Relaxed structures: Rb4AuI2Cl

In Rb4AuI2Cl, one Cl atom in 4 was replaced by F, S or Se. All runs used one cell of 32 atoms, in which the atoms and the lattice relaxed.

Rb4AuI2Cl (P2/m), relaxed in r2SCAN+D3(BJ)-ATM:
{"group": "P2/m", "cell": {"a": 8.604, "b": 4.967, "c": 8.633, "beta": 109.39}, "sites": [["Au", "1a", 0, 0, 0], ["Cl", "1f", 0, 0.5, 0.5], ["I", "1e", 0.5, 0.5, 0], ["I", "1g", 0.5, 0, 0.5], ["Rb", "2m", 0.2252, 0, 0.7353], ["Rb", "2n", 0.2292, 0.5, 0.2502]]}

F substituting for Cl in Rb4AuI2Cl (P2/m), 1 in 4, relaxed in HSE06:
{"group": "C2/m", "cell": {"a": 17.452, "b": 20.066, "c": 10.11, "beta": 125.34}, "sites": [["Au", "8j", 0.2483, 0.124, 0.0013], ["Cl", "2b", 0, 0.5, 0], ["Cl", "4g", 0, 0.2473, 0], ["F", "2a", 0, 0, 0], ["I", "2c", 0, 0, 0.5], ["I", "2d", 0, 0.5, 0.5], ["I", "4h", 0, 0.2438, 0.5], ["I", "8j", 0.2492, 0.1244, 0.4966], ["Rb", "4i", 0.222, 0, 0.2156], ["Rb", "4i", 0.238, 0.5, 0.2311], ["Rb", "8j", 0.0031, 0.1174, 0.7841], ["Rb", "8j", 0.0036, 0.3737, 0.767], ["Rb", "8j", 0.2415, 0.2514, 0.2343]]}

F substituting for Cl in Rb4AuI2Cl (P2/m), 1 in 4, relaxed in PBEsol:
{"group": "C2/m", "cell": {"a": 17.038, "b": 19.546, "c": 9.871, "beta": 125.36}, "sites": [["Au", "8j", 0.248, 0.1238, 0.0011], ["Cl", "2b", 0, 0.5, 0], ["Cl", "4g", 0, 0.2474, 0], ["F", "2a", 0, 0, 0], ["I", "2c", 0, 0, 0.5], ["I", "2d", 0, 0.5, 0.5], ["I", "4h", 0, 0.242, 0.5], ["I", "8j", 0.2496, 0.1246, 0.4969], ["Rb", "4i", 0.2234, 0, 0.2145], ["Rb", "4i", 0.2379, 0.5, 0.2284], ["Rb", "8j", 0.0041, 0.1162, 0.788], ["Rb", "8j", 0.0053, 0.3731, 0.7697], ["Rb", "8j", 0.2411, 0.2515, 0.2307]]}

F substituting for Cl in Rb4AuI2Cl (P2/m), 1 in 4, relaxed in r2SCAN:
{"group": "C2/m", "cell": {"a": 17.251, "b": 19.846, "c": 9.982, "beta": 125.29}, "sites": [["Au", "8j", 0.2482, 0.3761, 0.9951], ["Cl", "2c", 0, 0, 0.5], ["Cl", "4h", 0, 0.2526, 0.5], ["F", "2d", 0, 0.5, 0.5], ["I", "2a", 0, 0, 0], ["I", "2b", 0, 0.5, 0], ["I", "4g", 0, 0.2579, 0], ["I", "8j", 0.2496, 0.3754, 0.5024], ["Rb", "4i", 0.2228, 0.5, 0.7321], ["Rb", "4i", 0.2377, 0, 0.7476], ["Rb", "8j", 0.0042, 0.3841, 0.7193], ["Rb", "8j", 0.0054, 0.1269, 0.7406], ["Rb", "8j", 0.2411, 0.2484, 0.7518]]}

F substituting for Cl in Rb4AuI2Cl (P2/m), 1 in 4, relaxed in r2SCAN+D3(BJ)-ATM:
{"group": "C2/m", "cell": {"a": 17.093, "b": 19.675, "c": 9.894, "beta": 125.25}, "sites": [["Au", "8j", 0.2481, 0.3761, 0.995], ["Cl", "2c", 0, 0, 0.5], ["Cl", "4h", 0, 0.2527, 0.5], ["F", "2d", 0, 0.5, 0.5], ["I", "2a", 0, 0, 0], ["I", "2b", 0, 0.5, 0], ["I", "4g", 0, 0.2586, 0], ["I", "8j", 0.2498, 0.3753, 0.5026], ["Rb", "4i", 0.2226, 0.5, 0.7322], ["Rb", "4i", 0.2376, 0, 0.7478], ["Rb", "8j", 0.0043, 0.3847, 0.718], ["Rb", "8j", 0.0058, 0.1271, 0.7408], ["Rb", "8j", 0.2409, 0.2483, 0.7522]]}

S substituting for Cl in Rb4AuI2Cl (P2/m), 1 in 4, spin-polarized, relaxed in HSE06:
{"group": "C2/m", "cell": {"a": 17.489, "b": 20.396, "c": 10.13, "beta": 124.73}, "sites": [["Au", "8j", 0.2476, 0.1262, 0.9956], ["Cl", "2c", 0, 0, 0.5], ["Cl", "4h", 0, 0.2478, 0.5], ["I", "2a", 0, 0, 0], ["I", "2b", 0, 0.5, 0], ["I", "4g", 0, 0.2478, 0], ["I", "8j", 0.2474, 0.3758, 0.4984], ["Rb", "4i", 0.2409, 0, 0.7478], ["Rb", "4i", 0.2431, 0.5, 0.7555], ["Rb", "8j", 0.0014, 0.1241, 0.7324], ["Rb", "8j", 0.0064, 0.3712, 0.7397], ["Rb", "8j", 0.2398, 0.25, 0.7453], ["S", "2d", 0, 0.5, 0.5]]}

S substituting for Cl in Rb4AuI2Cl (P2/m), 1 in 4, spin-polarized, relaxed in PBEsol:
{"group": "C2/m", "cell": {"a": 17.013, "b": 19.907, "c": 9.876, "beta": 124.53}, "sites": [["Au", "8j", 0.2468, 0.1264, 0.995], ["Cl", "2c", 0, 0, 0.5], ["Cl", "4h", 0, 0.2477, 0.5], ["I", "2a", 0, 0, 0], ["I", "2b", 0, 0.5, 0], ["I", "4g", 0, 0.2478, 0], ["I", "8j", 0.2466, 0.3762, 0.498], ["Rb", "4i", 0.2402, 0, 0.7504], ["Rb", "4i", 0.2425, 0.5, 0.7583], ["Rb", "8j", 0.0023, 0.1242, 0.7324], ["Rb", "8j", 0.0086, 0.3717, 0.7403], ["Rb", "8j", 0.2394, 0.25, 0.7474], ["S", "2d", 0, 0.5, 0.5]]}

S substituting for Cl in Rb4AuI2Cl (P2/m), 1 in 4, spin-polarized, relaxed in r2SCAN:
{"group": "C2/m", "cell": {"a": 17.251, "b": 20.187, "c": 10.006, "beta": 124.53}, "sites": [["Au", "8j", 0.247, 0.1263, 0.995], ["Cl", "2c", 0, 0, 0.5], ["Cl", "4h", 0, 0.2479, 0.5], ["I", "2a", 0, 0, 0], ["I", "2b", 0, 0.5, 0], ["I", "4g", 0, 0.2476, 0], ["I", "8j", 0.2469, 0.376, 0.4981], ["Rb", "4i", 0.2403, 0, 0.7505], ["Rb", "4i", 0.243, 0.5, 0.7588], ["Rb", "8j", 0.0025, 0.1241, 0.7321], ["Rb", "8j", 0.0085, 0.3714, 0.7409], ["Rb", "8j", 0.2393, 0.2501, 0.7477], ["S", "2d", 0, 0.5, 0.5]]}

S substituting for Cl in Rb4AuI2Cl (P2/m), 1 in 4, spin-polarized, relaxed in r2SCAN+D3(BJ)-ATM:
{"group": "C2/m", "cell": {"a": 17.085, "b": 20.026, "c": 9.915, "beta": 124.43}, "sites": [["Au", "8j", 0.2466, 0.1264, 0.995], ["Cl", "2c", 0, 0, 0.5], ["Cl", "4h", 0, 0.2479, 0.5], ["I", "2a", 0, 0, 0], ["I", "2b", 0, 0.5, 0], ["I", "4g", 0, 0.2475, 0], ["I", "8j", 0.2466, 0.3762, 0.4978], ["Rb", "4i", 0.2399, 0, 0.7512], ["Rb", "4i", 0.2427, 0.5, 0.7594], ["Rb", "8j", 0.0024, 0.1241, 0.7316], ["Rb", "8j", 0.009, 0.3714, 0.741], ["Rb", "8j", 0.2391, 0.25, 0.7479], ["S", "2d", 0, 0.5, 0.5]]}

Se substituting for Cl in Rb4AuI2Cl (P2/m), 1 in 4, spin-polarized, relaxed in HSE06:
{"group": "C2/m", "cell": {"a": 17.516, "b": 20.469, "c": 10.137, "beta": 124.66}, "sites": [["Au", "8j", 0.2473, 0.1264, 0.9943], ["Cl", "2c", 0, 0, 0.5], ["Cl", "4h", 0, 0.2469, 0.5], ["I", "2a", 0, 0, 0], ["I", "2b", 0, 0.5, 0], ["I", "4g", 0, 0.2456, 0], ["I", "8j", 0.2475, 0.3757, 0.4977], ["Rb", "4i", 0.2418, 0, 0.7485], ["Rb", "4i", 0.2468, 0.5, 0.7592], ["Rb", "8j", 0.0013, 0.1235, 0.731], ["Rb", "8j", 0.0065, 0.3686, 0.7434], ["Rb", "8j", 0.2393, 0.2504, 0.7447], ["Se", "2d", 0, 0.5, 0.5]]}

Se substituting for Cl in Rb4AuI2Cl (P2/m), 1 in 4, spin-polarized, relaxed in PBEsol:
{"group": "C2/m", "cell": {"a": 17.03, "b": 19.976, "c": 9.879, "beta": 124.43}, "sites": [["Au", "8j", 0.2463, 0.1268, 0.9935], ["Cl", "2c", 0, 0, 0.5], ["Cl", "4h", 0, 0.2469, 0.5], ["I", "2a", 0, 0, 0], ["I", "2b", 0, 0.5, 0], ["I", "4g", 0, 0.2452, 0], ["I", "8j", 0.2464, 0.3763, 0.4972], ["Rb", "4i", 0.241, 0, 0.7513], ["Rb", "4i", 0.2462, 0.5, 0.7628], ["Rb", "8j", 0.002, 0.1235, 0.7308], ["Rb", "8j", 0.0091, 0.3691, 0.7448], ["Rb", "8j", 0.239, 0.2504, 0.7466], ["Se", "2d", 0, 0.5, 0.5]]}

Se substituting for Cl in Rb4AuI2Cl (P2/m), 1 in 4, spin-polarized, relaxed in r2SCAN:
{"group": "C2/m", "cell": {"a": 17.276, "b": 20.247, "c": 10.017, "beta": 124.46}, "sites": [["Au", "8j", 0.2465, 0.1266, 0.9936], ["Cl", "2c", 0, 0, 0.5], ["Cl", "4h", 0, 0.2471, 0.5], ["I", "2a", 0, 0, 0], ["I", "2b", 0, 0.5, 0], ["I", "4g", 0, 0.2451, 0], ["I", "8j", 0.2467, 0.3761, 0.4973], ["Rb", "4i", 0.2409, 0, 0.7512], ["Rb", "4i", 0.2466, 0.5, 0.7628], ["Rb", "8j", 0.0023, 0.1235, 0.7306], ["Rb", "8j", 0.0089, 0.3689, 0.7451], ["Rb", "8j", 0.2389, 0.2505, 0.747], ["Se", "2d", 0, 0.5, 0.5]]}

Se substituting for Cl in Rb4AuI2Cl (P2/m), 1 in 4, spin-polarized, relaxed in r2SCAN+D3(BJ)-ATM:
{"group": "C2/m", "cell": {"a": 17.11, "b": 20.078, "c": 9.93, "beta": 124.37}, "sites": [["Au", "8j", 0.246, 0.1268, 0.9935], ["Cl", "2c", 0, 0, 0.5], ["Cl", "4h", 0, 0.2473, 0.5], ["I", "2a", 0, 0, 0], ["I", "2b", 0, 0.5, 0], ["I", "4g", 0, 0.245, 0], ["I", "8j", 0.2462, 0.3763, 0.497], ["Rb", "4i", 0.2406, 0, 0.7519], ["Rb", "4i", 0.2464, 0.5, 0.7634], ["Rb", "8j", 0.0021, 0.1235, 0.73], ["Rb", "8j", 0.0096, 0.3689, 0.7454], ["Rb", "8j", 0.2387, 0.2505, 0.7469], ["Se", "2d", 0, 0.5, 0.5]]}
